Crystal record: LaYScAlO6 (R3)

LaYScAlO6 was built from La2ScAlO6 (R-3; itself made from LaAlO3 by substitution) by replacing 50% of the La by Y in an ordered pattern.

How was it computed?
The geometry is from PBE (VASP, 520 eV cutoff) under symmetry constraints. Single-point runs followed with the hybrid HSEsol (VASP). Values from the machine-learned potential SevenNet-l3i5 follow a separate relaxation.

Computing times, on virtual CPUs of a shared server
Method | k-points | One run
PBE (VASP) | 6×6×6 | not given
r2SCAN (Quantum ESPRESSO) | 6×6×6 | 8.2 min on 8 CPUs
HSEsol (VASP) | 3×3×3 | not given
SevenNet-l3i5 | n/a | under 1 s on 1 CPU
One run is the wall time to compute the 10-atom cell from scratch, at fixed geometry with those k-points, plus any analysis of its bands, orbitals and charges, which differs between methods.

Where are the atoms?
The crystal is trigonal (R3). Its primitive cell in POSCAR format:
LaYScAlO6
1.0
2.7816 1.606 4.4923
-2.7816 1.606 4.4923
0 -3.212 4.4923
O Al Sc Y La
6 1 1 1 1
Direct
0.859 0.2384 0.6664
0.2384 0.6664 0.859
0.6664 0.859 0.2384
0.1662 0.78 0.316
0.316 0.1662 0.78
0.78 0.316 0.1662
0.9985 0.9985 0.9985
0.4999 0.4999 0.4999
0.2276 0.2276 0.2276
0.748 0.748 0.748

La has 3 O at 2.37 Å; Y has 6 O at 2.28 to 2.44 Å; Sc has 6 O at 2.08 to 2.13 Å.

What does the calculation predict?
Property | Method and value
Band gap (eV) | PBE gives 4.50, HSEsol gives 6.17
Formation energy (eV/atom) | PBE gives −3.394, SevenNet-l3i5 gives −3.375
Volume per atom (Å³) | PBE gives 12.04, SevenNet-l3i5 gives 12.09
Mean static permittivity | PBE gives 26.7
Bulk modulus (GPa) | PBE gives 154, SevenNet-l3i5 gives 154
Long-wavelength refractive index | PBE gives 2.16

In PBE the gap is direct; the valence edge is mainly O p.

What is known of its stability?
At 0 K, PBE finds no imaginary vibration at the zone centre.